Relaxed structures: TaMn4Rh

In TaMn4Rh, one Mn atom in 16 was replaced by Ti, V or Cr. All runs used one cell of 24 atoms, in which the atoms and the lattice relaxed.

Ti substituting for Mn in TaMn4Rh (F-43m), 1 in 16, relaxed in r2SCAN:
{"group": "R3m", "cell": {"a": 9.414, "c": 11.627}, "sites": [["Mn", "9b", 0.087, 0.1739, 0.5482], ["Mn", "9b", 0.1666, 0.0833, 0.2049], ["Mn", "9b", 0.1668, 0.3335, 0.7137], ["Mn", "18c", 0.0003, 0.2507, 0.8736], ["Rh", "3a", 0, 0, 0.75], ["Rh", "9b", 0.167, 0.334, 0.0804], ["Ta", "3a", 0, 0, 0.996], ["Ta", "9b", 0.1692, 0.3384, 0.3306], ["Ti", "3a", 0, 0, 0.3795]]}

V substituting for Mn in TaMn4Rh (F-43m), 1 in 16, relaxed in r2SCAN:
{"group": "R3m", "cell": {"a": 9.409, "c": 11.529}, "sites": [["Mn", "9b", 0.084, 0.168, 0.5434], ["Mn", "9b", 0.1669, 0.3338, 0.7117], ["Mn", "9b", 0.1672, 0.0836, 0.2071], ["Mn", "18c", 0.0009, 0.2503, 0.8744], ["Rh", "3a", 0, 0, 0.7506], ["Rh", "9b", 0.0001, 0.5001, 0.7484], ["Ta", "3a", 0, 0, 0.9985], ["Ta", "9b", 0.1687, 0.3374, 0.3318], ["V", "3a", 0, 0, 0.3774]]}

Cr substituting for Mn in TaMn4Rh (F-43m), 1 in 16, relaxed in r2SCAN:
{"group": "R3m", "cell": {"a": 9.4, "c": 11.485}, "sites": [["Cr", "3a", 0, 0, 0.3765], ["Mn", "9b", 0.0824, 0.1649, 0.541], ["Mn", "9b", 0.1668, 0.3336, 0.7106], ["Mn", "9b", 0.1683, 0.0842, 0.2082], ["Mn", "18c", 0.0019, 0.2507, 0.8745], ["Rh", "3a", 0, 0, 0.7506], ["Rh", "9b", 0.0007, 0.5003, 0.7495], ["Ta", "3a", 0, 0, 0.9997], ["Ta", "9b", 0.1679, 0.3359, 0.3327]]}
